Tetragonal Ti4Pt4SnSi3 from first principles

Ti4Pt4SnSi3 was built from Ti4Pt4GeSi3 (I-42m; itself made from TiPtSi by substitution) by replacing Ge by Sn.

The geometry is from r2SCAN (our DFT code, 500 eV cutoff) under symmetry constraints. Single-point runs followed with the hybrid HSE06 (VASP).

Computing times, on virtual CPUs of a shared AMD EPYC server
Method | k-points | One run
r2SCAN (our DFT code) | 6×6×6 | 73 s on 1 CPU
SCAN (VASP) | 6×6×6 | not given
OFR2 (VASP) | 6×6×6 | not given
r2SCAN50 (VASP) | 3×3×3 | not given
HSE06 (VASP) | 3×3×3 | not given
One run is the wall time to compute the 12-atom cell from scratch, at fixed geometry with those k-points, plus any analysis of its bands, orbitals and charges, which differs between methods. Semilocal runs correct the energies, forces and stresses of r2SCAN50 (VASP) and HSE06 (VASP) for a coarse k-mesh, and a single run's time leaves them out.

Spin-orbit coupling is left out of the properties listed below, though the crystal holds Pt. For the thermal conductivity, force constants were fitted to randomly displaced supercells, with k-meshes of their own, for the phonons' Boltzmann equation with three-phonon, four-phonon and isotope scattering. The crystal is perfect, ordered and at its 0 K volume, and conduction and scattering by electrons are left out. With r2SCAN or PBEsol, half of about 90 measured crystals came within a fifth and nine in ten within a factor of 2, not counting the softest and most anharmonic, for which no value is given. A random alloy can conduct several times less than an ordered one, and tens of times less if its masses differ widely. A learned potential lacks long-range dipole forces, and is typically 10 to 25% from DFT. The HSE06 k-mesh is coarse, which can put its gap about 0.05 eV off.

data_Ti4Pt4SnSi3
_symmetry_space_group_name_H-M 'I-42m'
_symmetry_Int_Tables_number 121
_cell_length_a 5.949
_cell_length_b 5.949
_cell_length_c 11.901
_cell_angle_alpha 90
_cell_angle_beta 90
_cell_angle_gamma 90
loop_
_atom_site_label
_atom_site_fract_x
_atom_site_fract_y
_atom_site_fract_z
Si1 0 0.5 0.25
Si2 0 0 0
Ti1 0 0.5 0
Ti2 0 0 0.2499
Sn1 0 0 0.5
Pt1 0.24 0.24 0.1289

At 0 K, r2SCAN finds no imaginary vibration at the zone centre.

Property | r2SCAN | HSE06
Band gap (eV) | 1.06 | 1.61
Formation energy (eV/atom) | −1.014 | n/a
Volume per atom (Å³) | 17.55 | n/a
Mean lattice thermal conductivity at 300 K (W/(m K)) | 18.9 | n/a

In r2SCAN the gap is nearly direct; the valence edge is mainly Ti d; the conduction edge is mainly Ti d. r2SCAN50 typically makes a semiconductor's gap 2.2 eV too wide. The hybrid r2SCAN50 in the program VASP disagrees on the band gap, giving 3.49 eV.